Relaxed structures: LaS2

In LaS2, one S atom in 32 (site 2 of 3) was replaced by O or P. All runs used one cell of 48 atoms, in which the atoms and the lattice relaxed.

LaS2 (Pnma), relaxed in HISS:
{"group": "Pnma", "cell": {"a": 8.16, "b": 16.327, "c": 4.154}, "sites": [["La", "8d", 0.13, 0.1118, 0.2155], ["S", "4c", 0.0978, 0.25, 0.6566], ["S", "4c", 0.1051, 0.75, 0.6421], ["S", "8d", 0.1255, 0.5673, 0.2383]]}

O substituting for S (site 2 of 3) in LaS2 (Pnma), 1 in 32, relaxed in r2SCAN:
48
Lattice="-0.0184 0 8.3046 8.2035 0 -4.1705 0 16.3865 0" pbc="T T T"
S 7.319 4.097 -2.714
S 7.361 12.29 -2.75
La 3.018 10.006 -1.167
La 3.018 14.574 -1.167
S 7.171 1.085 -1.011
S 3.056 1.17 -1.045
S 3.056 7.023 -1.045
S 7.171 7.108 -1.011
La 7.103 10.028 -0.897
La 7.103 14.552 -0.897
S 5.161 4.097 -0.73
S 4.938 12.29 -0.595
O 3.981 4.097 0.483
S 3.251 12.29 0.659
La 0.988 1.777 0.914
La 0.988 6.416 0.914
S 0.998 9.313 0.983
S 0.998 15.267 0.983
La 5.127 1.942 1.127
La 5.127 6.252 1.127
S 5.093 9.267 1.073
S 5.093 15.313 1.073
S 7.35 12.29 1.397
S 7.392 4.097 1.475
S 0.833 4.097 2.668
S 0.845 12.29 2.676
S 3.028 1.136 3.032
S 3.028 7.057 3.032
La 3.008 10.01 2.971
La 3.008 14.57 2.971
S 7.12 1.109 3.143
S 7.12 7.084 3.143
La 7.085 10.019 3.237
La 7.085 14.561 3.237
S 4.833 4.097 3.485
S 4.934 12.29 3.556
S 3.186 4.097 4.785
S 3.246 12.29 4.809
La 1.048 1.836 5.054
La 1.048 6.357 5.054
S 1.007 9.285 5.15
S 1.007 15.295 5.15
S 5.078 9.284 5.234
S 5.078 15.295 5.234
La 5.13 1.84 5.327
La 5.13 6.353 5.327
S 0.831 12.29 6.828
S 0.862 4.097 6.938

O substituting for S (site 2 of 3) in LaS2 (Pnma), 1 in 32, relaxed in PBEsol:
48
Lattice="-0.0171 0 8.1496 8.0633 0 -4.0916 0 16.1413 0" pbc="T T T"
S 7.234 12.106 -2.759
S 7.161 4.035 -2.636
La 2.971 9.863 -1.126
La 2.971 14.349 -1.126
S 7.047 1.076 -0.996
S 3.001 1.155 -1.024
S 3.001 6.916 -1.024
S 7.047 6.995 -0.996
La 6.987 9.884 -0.903
La 6.987 14.328 -0.903
S 5.079 4.035 -0.765
S 4.889 12.106 -0.568
O 3.889 4.035 0.448
S 3.196 12.106 0.707
La 0.973 1.766 0.917
La 0.973 6.305 0.917
S 5.004 9.134 1.048
S 0.977 9.176 0.974
S 0.977 15.036 0.974
S 5.004 15.078 1.048
La 5.037 1.913 1.09
La 5.037 6.158 1.09
S 7.226 12.106 1.314
S 7.218 4.035 1.448
S 0.866 12.106 2.606
S 0.818 4.035 2.693
La 2.961 9.868 2.936
La 2.961 14.344 2.936
S 2.984 1.123 2.986
S 2.984 6.947 2.986
S 7.005 1.102 3.076
S 7.005 6.968 3.076
La 6.973 9.875 3.155
La 6.973 14.337 3.155
S 4.758 4.035 3.387
S 4.885 12.106 3.506
S 3.102 4.035 4.695
S 3.191 12.106 4.778
La 1.022 1.812 4.977
La 1.022 6.259 4.977
S 0.985 9.158 5.06
S 4.991 9.158 5.128
S 0.985 15.054 5.06
S 4.991 15.054 5.128
La 5.038 1.81 5.207
La 5.038 6.26 5.207
S 0.857 12.106 6.681
S 0.828 4.035 6.846

O substituting for S (site 2 of 3) in LaS2 (Pnma), 1 in 32, relaxed in r2SCAN+D3(BJ)-ATM:
48
Lattice="-0.018 0 8.2631 8.162 0 -4.1493 0 16.3234 0" pbc="T T T"
S 7.328 12.243 -2.75
S 7.276 4.081 -2.695
La 3.006 9.969 -1.156
La 3.006 14.516 -1.156
S 7.134 1.085 -1.007
S 3.041 1.164 -1.041
S 3.041 6.997 -1.041
S 7.134 7.076 -1.007
La 7.07 9.989 -0.899
La 7.07 14.496 -0.899
S 5.112 4.081 -0.732
S 4.924 12.243 -0.587
O 3.921 4.081 0.467
S 3.243 12.243 0.672
La 0.989 1.779 0.913
La 0.989 6.383 0.913
S 0.993 9.275 0.981
S 0.993 15.211 0.981
La 5.098 1.934 1.118
La 5.098 6.228 1.118
S 5.067 9.23 1.067
S 5.067 15.255 1.067
S 7.319 12.243 1.376
S 7.345 4.081 1.477
S 0.822 4.081 2.676
S 0.85 12.243 2.657
S 3.017 1.131 3.021
S 3.017 7.031 3.021
La 2.995 9.974 2.962
La 2.995 14.511 2.962
S 7.087 1.106 3.125
S 7.087 7.056 3.125
La 7.053 9.982 3.215
La 7.053 14.503 3.215
S 4.805 4.081 3.454
S 4.918 12.243 3.543
S 3.163 4.081 4.754
S 3.235 12.243 4.799
La 1.04 1.829 5.034
La 1.04 6.333 5.034
S 1.002 9.253 5.127
S 1.002 15.232 5.127
S 5.054 9.25 5.205
S 5.054 15.235 5.205
La 5.104 1.834 5.294
La 5.104 6.328 5.294
S 0.838 12.243 6.787
S 0.855 4.081 6.915

O substituting for S (site 2 of 3) in LaS2 (Pnma), 1 in 32, relaxed in HSE06:
48
Lattice="-0.0165 0 8.2786 8.1816 0 -4.1556 0 16.2995 0" pbc="T T T"
S 7.301 4.075 -2.71
S 7.346 12.225 -2.735
La 3.011 9.954 -1.162
La 3.011 14.495 -1.162
S 7.153 1.083 -1.008
S 3.045 1.163 -1.039
S 3.045 6.987 -1.039
S 7.153 7.067 -1.008
La 7.086 9.975 -0.892
La 7.086 14.474 -0.892
S 5.161 4.075 -0.728
S 4.921 12.225 -0.592
O 3.996 4.075 0.478
S 3.247 12.225 0.654
La 0.979 1.765 0.913
La 0.979 6.385 0.913
S 0.993 9.269 0.983
S 0.993 15.18 0.983
La 5.118 1.933 1.121
La 5.118 6.217 1.121
S 5.078 9.218 1.07
S 5.078 15.231 1.07
S 7.335 12.225 1.399
S 7.382 4.075 1.474
S 0.819 4.075 2.657
S 0.838 12.225 2.669
S 3.023 1.133 3.024
S 3.023 7.017 3.024
La 3.002 9.957 2.963
La 3.002 14.492 2.963
S 7.101 1.105 3.132
S 7.101 7.044 3.132
La 7.068 9.967 3.228
La 7.068 14.482 3.228
S 4.821 4.075 3.487
S 4.916 12.225 3.545
S 3.179 4.075 4.769
S 3.241 12.225 4.789
La 1.047 1.825 5.039
La 1.047 6.325 5.039
S 1.005 9.242 5.137
S 1.005 15.208 5.137
S 5.066 9.238 5.217
S 5.066 15.211 5.217
La 5.114 1.832 5.313
La 5.114 6.317 5.313
S 0.824 12.225 6.808
S 0.855 4.075 6.91

O substituting for S (site 2 of 3) in LaS2 (Pnma), 1 in 32, relaxed in HISS:
48
Lattice="-0.0176 0 8.2812 8.183 0 -4.158 0 16.2806 0" pbc="T T T"
S 7.311 4.07 -2.708
S 7.352 12.21 -2.727
La 3.013 9.944 -1.165
La 3.013 14.476 -1.165
S 7.154 1.08 -1.009
S 3.045 1.16 -1.041
S 3.045 6.98 -1.041
S 7.154 7.061 -1.009
La 7.087 9.965 -0.892
La 7.087 14.456 -0.892
S 5.132 4.07 -0.725
S 4.919 12.21 -0.589
O 3.984 4.07 0.475
S 3.264 12.21 0.649
La 0.981 1.766 0.912
La 0.981 6.375 0.912
S 0.995 9.255 0.984
S 0.995 15.166 0.984
La 5.116 1.931 1.121
La 5.116 6.209 1.121
S 5.08 9.207 1.069
S 5.08 15.214 1.069
S 7.347 12.21 1.404
S 7.392 4.07 1.499
S 0.809 4.07 2.652
S 0.831 12.21 2.663
S 3.021 1.132 3.025
S 3.021 7.008 3.025
La 3.003 9.948 2.962
La 3.003 14.473 2.962
S 7.102 1.103 3.133
S 7.102 7.037 3.133
La 7.07 9.957 3.23
La 7.07 14.464 3.23
S 4.805 4.07 3.481
S 4.913 12.21 3.55
S 3.18 4.07 4.753
S 3.256 12.21 4.786
La 1.045 1.824 5.041
La 1.045 6.316 5.041
S 1.005 9.227 5.137
S 1.005 15.194 5.137
S 5.067 9.225 5.219
S 5.067 15.196 5.219
La 5.114 1.835 5.315
La 5.114 6.305 5.315
S 0.819 12.21 6.8
S 0.858 4.07 6.914

P substituting for S (site 2 of 3) in LaS2 (Pnma), 1 in 32, spin-polarized, relaxed in r2SCAN:
48
Lattice="0.0031 0 8.2798 8.1583 0 -4.1368 0 16.5168 0" pbc="T T T"
S 7.293 4.129 -2.724
S 7.355 12.388 -2.72
La 3.023 10.106 -1.169
La 3.023 14.669 -1.169
S 3.067 1.063 -1.095
S 3.067 7.195 -1.095
S 7.134 1.106 -0.994
S 7.134 7.152 -0.994
La 7.103 10.093 -0.895
La 7.103 14.682 -0.895
S 4.82 4.129 -0.768
S 4.956 12.388 -0.589
P 3.059 4.129 0.4
S 3.282 12.388 0.674
La 1.062 1.776 0.967
La 1.062 6.483 0.967
S 1.028 9.404 0.995
S 1.028 15.371 0.995
La 5.128 1.862 1.115
La 5.128 6.396 1.115
S 5.102 9.366 1.087
S 5.102 15.409 1.087
S 7.168 4.129 1.36
S 7.347 12.388 1.404
S 0.729 4.129 2.736
S 0.878 12.388 2.675
La 3.024 10.088 2.988
La 3.024 14.688 2.988
S 3.046 1.109 3.097
S 3.046 7.149 3.097
S 7.144 1.113 3.15
S 7.144 7.145 3.15
La 7.106 10.095 3.23
La 7.106 14.68 3.23
S 4.811 4.129 3.328
S 4.95 12.388 3.549
S 3.201 4.129 4.696
S 3.278 12.388 4.817
La 1.009 1.909 5.14
La 1.009 6.349 5.14
S 1.012 9.344 5.143
S 1.012 15.432 5.143
S 5.112 9.371 5.215
S 5.112 15.404 5.215
La 5.127 1.833 5.265
La 5.127 6.426 5.265
S 0.872 12.388 6.797
S 1.422 4.129 7.319
